Computed properties of Pb4SnS2Te3 (C2/m)

The starting structure is that of PbTe (Fm-3m), with 2/5 of the Te replaced by S and 1/5 of the Pb replaced by Sn in one ordered arrangement.

Structure relaxed by PBEsol in the program VASP. Also run on that structure: the hybrid HSE06 (VASP) and r2SCAN (VASP). Relaxed separately: the machine-learned potential PET-OMat-S.

Computing times, on virtual CPUs of a shared server
Method | k-points | One run
PBEsol (VASP) | 5×5×4 | 5.9 min on 2 CPUs
r2SCAN (VASP) | 5×5×4 | 6.8 min on 2 CPUs
HSE06 (VASP) | 3×3×2 | 13 min on 2 CPUs
PET-OMat-S | n/a | 1 s on 1 CPU
One run is the wall time to compute the 10-atom cell from scratch, at fixed geometry with those k-points, plus any analysis of its bands, orbitals and charges, which differs between methods.

A machine-learned potential finds that this structure, once disturbed, distorts and gains at least 8 meV per atom. Spin-orbit coupling is left out of the properties listed below, though the crystal holds Pb and Te. The formation energy's elemental references include the S8 molecule.

Property | Method and value
Band gap (eV) | PBEsol gives 0.00, HSE06 gives 0.38, r2SCAN gives 0.24
Formation energy (eV/atom) | PBEsol gives −0.383, PET-OMat-S gives −0.407
Volume per atom (Å³) | PBEsol gives 29.87, PET-OMat-S gives 31.63
Highest TO phonon at Γ (cm⁻¹) | PET-OMat-S gives 162

It has no band gap in PBEsol.

The polar vibrations of monochalcogenides of Ge, Sn or Pb are sensitive to the pseudopotential, the basis and, with a narrow gap or none, the k-mesh. Under one functional, two programs can differ on them by tens of cm⁻¹, and even on whether the cell is stable, so a difference between methods needn't come from the functional. At 0 K, local-orbital LDA in the program SIESTA finds it unstable, with imaginary vibration at the zone centre (down to 38i cm⁻¹).

The crystal is monoclinic, C2/m (No. 12), with a = 13.829 Å, b = 6.236 Å, c = 9.773 Å, β = 134.9°. Its sites are S 4i (0.2136, 0, 0.616); Sn 2b (0, 1/2, 0); Te 4i (0.3890, 0, 0.189), 2a (0, 0, 0); Pb 4i (0.0875, 0, 0.765), 4i (0.2962, 0, 0.413). Sn has 2 S at 2.97 and 4 Te at 3.12 to 3.13 Å.